Relaxed structures: InN

In InN, one In atom in 18 was replaced by Ga or Hg. All runs used one cell of 36 atoms, in which the atoms and the lattice relaxed.

Ga substituting for In in InN (P63mc), 1 in 18, relaxed in r2SCAN (VASP):
{"group": "R3m", "cell": {"a": 10.591, "c": 17.097}, "sites": [["Ga", "3a", 0, 0, 0.2789], ["In", "3a", 0, 0, 0.6112], ["In", "3a", 0, 0, 0.9442], ["In", "9b", 0.1096, 0.2192, 0.1136], ["In", "9b", 0.1099, 0.2199, 0.4425], ["In", "9b", 0.1109, 0.5554, 0.4443], ["In", "18c", 0.003, 0.3358, 0.9446], ["N", "3a", 0, 0, 0.0701], ["N", "3a", 0, 0, 0.3952], ["N", "3a", 0, 0, 0.7374], ["N", "9b", 0.1029, 0.2057, 0.2414], ["N", "9b", 0.1108, 0.5554, 0.2367], ["N", "9b", 0.1111, 0.5556, 0.5705], ["N", "18c", 0.0007, 0.3349, 0.7381]]}

Hg substituting for In in InN (P63mc), 1 in 18, spin-polarized, relaxed in r2SCAN (VASP):
{"group": "R3m", "cell": {"a": 10.659, "c": 17.279}, "sites": [["Hg", "3a", 0, 0, 0.2812], ["In", "3a", 0, 0, 0.6102], ["In", "3a", 0, 0, 0.9439], ["In", "9b", 0.1099, 0.5549, 0.1124], ["In", "9b", 0.111, 0.2221, 0.7774], ["In", "9b", 0.1111, 0.2222, 0.1106], ["In", "18c", 0.0001, 0.3341, 0.6116], ["N", "3a", 0, 0, 0.0697], ["N", "3a", 0, 0, 0.4132], ["N", "3a", 0, 0, 0.7369], ["N", "9b", 0.0998, 0.5499, 0.9012], ["N", "9b", 0.1098, 0.5549, 0.2386], ["N", "9b", 0.1111, 0.2222, 0.9037], ["N", "18c", 0.0004, 0.3335, 0.4039]]}

Hg substituting for In in InN (P63mc), 1 in 18, spin-polarized, relaxed in PBEsol (VASP):
{"group": "R3m", "cell": {"a": 10.623, "c": 17.224}, "sites": [["Hg", "3a", 0, 0, 0.2802], ["In", "3a", 0, 0, 0.6103], ["In", "3a", 0, 0, 0.944], ["In", "9b", 0.1101, 0.5551, 0.1124], ["In", "9b", 0.111, 0.2221, 0.7776], ["In", "9b", 0.1111, 0.2222, 0.1109], ["In", "18c", 0.0006, 0.3335, 0.9449], ["N", "3a", 0, 0, 0.0698], ["N", "3a", 0, 0, 0.4121], ["N", "3a", 0, 0, 0.7368], ["N", "9b", 0.101, 0.5505, 0.9017], ["N", "9b", 0.1099, 0.5549, 0.2384], ["N", "9b", 0.1111, 0.2222, 0.9037], ["N", "18c", 0.0004, 0.3335, 0.4039]]}
